Relaxed structures: WSSe

One point defect at a time was put into WSSe: Se vacancy; W interstitial. The perfect cell has 24 atoms. Its lattice was held, and the atoms relaxed.

WSSe (P63mc), relaxed in r2SCAN+rVV10 (VASP):
{"group": "P6_3mc", "cell": {"a": 3.238, "c": 12.799}, "sites": [["S", "2b", "1/3", "2/3", 0.374], ["Se", "2b", "1/3", "2/3", 0.1215], ["W", "2b", "1/3", "2/3", 0.7545]]}

A neutral Se vacancy in WSSe (P63mc), 24-atom cell, relaxed in r2SCAN+rVV10 (VASP):
{"group": "P3m1", "cell": {"a": 6.476, "c": 12.799}, "sites": [["S", "1a", 0, 0, 0.6228], ["S", "1c", "2/3", "1/3", 0.1251], ["S", "3d", 0.0067, 0.5033, 0.6287], ["S", "3d", 0.1664, 0.3328, 0.125], ["Se", "1c", "2/3", "1/3", 0.3776], ["Se", "3d", 0.1668, 0.3336, 0.3776], ["Se", "3d", 0.5008, 0.0015, 0.879], ["W", "1a", 0, 0, 0.2447], ["W", "1c", "2/3", "1/3", 0.7463], ["W", "3d", 0.0001, 0.5, 0.2444], ["W", "3d", 0.1598, 0.3197, 0.7462]]}

A neutral Se vacancy in WSSe (P63mc), 24-atom cell, relaxed in rev-vdW-DF2 (VASP):
{"group": "P3m1", "cell": {"a": 6.47, "c": 12.719}, "sites": [["S", "1a", 0, 0, 0.6204], ["S", "1c", "2/3", "1/3", 0.1232], ["S", "3d", 0.0069, 0.5035, 0.6269], ["S", "3d", 0.1664, 0.3327, 0.1231], ["Se", "1c", "2/3", "1/3", 0.3799], ["Se", "3d", 0.1668, 0.3336, 0.38], ["Se", "3d", 0.5007, 0.0014, 0.8811], ["W", "1a", 0, 0, 0.2447], ["W", "1c", "2/3", "1/3", 0.746], ["W", "3d", 0.0001, 0.5001, 0.2444], ["W", "3d", 0.1595, 0.3189, 0.7461]]}

A neutral W interstitial in WSSe (P63mc), 24-atom cell, relaxed in r2SCAN+rVV10 (VASP) (doubtful: the cells may differ in a second way, such as a distortion that only some of them made, so their differences needn't come from the stated change):
{"group": "P3m1", "cell": {"a": 6.476, "c": 12.799}, "sites": [["S", "1b", "1/3", "2/3", 0.6279], ["S", "1c", "2/3", "1/3", 0.1241], ["S", "3d", 0.1693, 0.3385, 0.1267], ["S", "3d", 0.3315, 0.1657, 0.6351], ["Se", "1b", "1/3", "2/3", 0.8897], ["Se", "1c", "2/3", "1/3", 0.3855], ["Se", "3d", 0.1662, 0.3323, 0.3793], ["Se", "3d", 0.3448, 0.1724, 0.8875], ["W", "1a", 0, 0, 0.0125], ["W", "1a", 0, 0, 0.2462], ["W", "1a", 0, 0, 0.7546], ["W", "3d", 0.0136, 0.5068, 0.7519], ["W", "3d", 0.5062, 0.0125, 0.2473]]}

A neutral W interstitial in WSSe (P63mc), 24-atom cell, relaxed in rev-vdW-DF2 (VASP) (doubtful: the cells may differ in a second way, such as a distortion that only some of them made, so their differences needn't come from the stated change):
{"group": "P3m1", "cell": {"a": 6.47, "c": 12.719}, "sites": [["S", "1b", "1/3", "2/3", 0.6229], ["S", "1c", "2/3", "1/3", 0.1235], ["S", "3d", 0.1699, 0.3398, 0.127], ["S", "3d", 0.3315, 0.1657, 0.6312], ["Se", "1b", "1/3", "2/3", 0.8908], ["Se", "1c", "2/3", "1/3", 0.3902], ["Se", "3d", 0.1662, 0.3324, 0.3836], ["Se", "3d", 0.3467, 0.1734, 0.8875], ["W", "1a", 0, 0, 0.0121], ["W", "1a", 0, 0, 0.2482], ["W", "1a", 0, 0, 0.7525], ["W", "3d", 0.0151, 0.5075, 0.7494], ["W", "3d", 0.5065, 0.013, 0.2493]]}
